Computed properties of Sn3SiS2Se6 (P-3m1)

Sn3SiS2Se6 was built from Sn3GeS2Se6 (P-3m1; itself made from SnSe2 by substitution) by replacing Ge by Si.

How was it computed?
The geometry is from PBE+D3(BJ) (VASP, 500 eV cutoff) under symmetry constraints. Single-point runs followed with the hybrid HSE06 (VASP). Values from the machine-learned potential PET-OMAD-S+D3(BJ) follow a separate relaxation.

Computing times, on virtual CPUs of a shared server
Method | k-points | One run
PBE+D3(BJ) (VASP) | 8×8×1 | 5.6 min on 1 CPU
HSE06 (VASP) | 4×4×1 | 12 min on 4 CPUs
PET-OMAD-S+D3(BJ) | n/a | under 1 s on 1 CPU
One run is the wall time to compute the 12-atom cell from scratch, at fixed geometry with those k-points, plus any analysis of its bands, orbitals and charges, which differs between methods.

The formation energy's elemental references include the S8 molecule.

Where are the atoms?
The crystal is trigonal (P-3m1). Its primitive cell in fractional coordinates:
a, b, c = 3.703, 3.703, 23.874 Å; α, β, γ = 90°, 90°, 120°
S 0.3333 0.6667 0.4385
S 0.6667 0.3333 0.5615
Si 0 0 0
Se 0.3333 0.6667 0.9422
Se 0.6667 0.3333 0.8195
Se 0.3333 0.6667 0.1805
Se 0.6667 0.3333 0.0578
Se 0.6667 0.3333 0.3177
Se 0.3333 0.6667 0.6823
Sn 0 0 0.7508
Sn 0 0 0.2492
Sn 0 0 0.5

What does the calculation predict?
Method | Band gap (eV) | Formation energy (eV/atom) | Volume per atom (Å³) | Bulk modulus (GPa)
PBE+D3(BJ) | 0.31 | −0.370 | 23.63 | n/a
HSE06 | 0.99 | n/a | n/a | n/a
PET-OMAD-S+D3(BJ) | n/a | −0.396 | 21.92 | 46

In PBE+D3(BJ) the gap is indirect; the valence edge is mainly Se p; the conduction edge is mainly Se p and Si s.

What is known of its stability?
At 0 K, PET-OMAD-S+D3(BJ) finds no imaginary vibration in a supercell of 48 atoms.